Relaxed structures: CrPd6Sn

One point defect at a time was put into CrPd6Sn: Pd-on-Cr antisite; Pd vacancy (next to 8 Pd and 4 Sn). The perfect cell has 32 atoms. Its lattice was held, and the atoms relaxed.

A neutral Pd-on-Cr antisite in CrPd6Sn (P4/mmm), 32-atom cell, spin-polarized, relaxed in r2SCAN:
{"group": "I4/mmm", "cell": {"a": 7.919, "c": 15.702}, "sites": [["Cr", "2b", 0, 0, 0.5], ["Cr", "4c", 0, 0.5, 0], ["Pd", "2a", 0, 0, 0], ["Pd", "8f", 0.25, 0.25, 0.25], ["Pd", "8h", 0.247, 0.247, 0.5], ["Pd", "16n", 0, 0.2493, 0.3768], ["Pd", "16n", 0, 0.252, 0.1229], ["Sn", "4d", 0, 0.5, 0.25], ["Sn", "4e", 0, 0, 0.2492]]}

A neutral Pd-on-Cr antisite in CrPd6Sn (P4/mmm), 32-atom cell, spin-polarized, relaxed in PBEsol:
{"group": "I4/mmm", "cell": {"a": 7.835, "c": 15.556}, "sites": [["Cr", "2b", 0, 0, 0.5], ["Cr", "4c", 0, 0.5, 0], ["Pd", "2a", 0, 0, 0], ["Pd", "8f", 0.25, 0.25, 0.25], ["Pd", "8h", 0.247, 0.247, 0.5], ["Pd", "16n", 0, 0.2485, 0.379], ["Pd", "16n", 0, 0.2537, 0.1216], ["Sn", "4d", 0, 0.5, 0.25], ["Sn", "4e", 0, 0, 0.2484]]}

A neutral Pd vacancy (next to 8 Pd and 4 Sn) in CrPd6Sn (P4/mmm), 32-atom cell, spin-polarized, relaxed in r2SCAN:
{"group": "I4/mmm", "cell": {"a": 7.919, "c": 15.702}, "sites": [["Cr", "8f", 0.25, 0.25, 0.25], ["Pd", "2a", 0, 0, 0], ["Pd", "4c", 0, 0.5, 0], ["Pd", "4d", 0, 0.5, 0.25], ["Pd", "4e", 0, 0, 0.2515], ["Pd", "16n", 0, 0.2474, 0.3755], ["Pd", "16n", 0, 0.2497, 0.1277], ["Sn", "8h", 0.2467, 0.2467, 0.5]]}

A neutral Pd vacancy (next to 8 Pd and 4 Sn) in CrPd6Sn (P4/mmm), 32-atom cell, spin-polarized, relaxed in PBEsol:
{"group": "I4/mmm", "cell": {"a": 7.835, "c": 15.556}, "sites": [["Cr", "8f", 0.25, 0.25, 0.25], ["Pd", "2b", 0, 0, 0.5], ["Pd", "4c", 0, 0.5, 0], ["Pd", "4d", 0, 0.5, 0.25], ["Pd", "4e", 0, 0, 0.2489], ["Pd", "16n", 0, 0.2485, 0.1271], ["Pd", "16n", 0, 0.2498, 0.3707], ["Sn", "8h", 0.2452, 0.2452, 0]]}
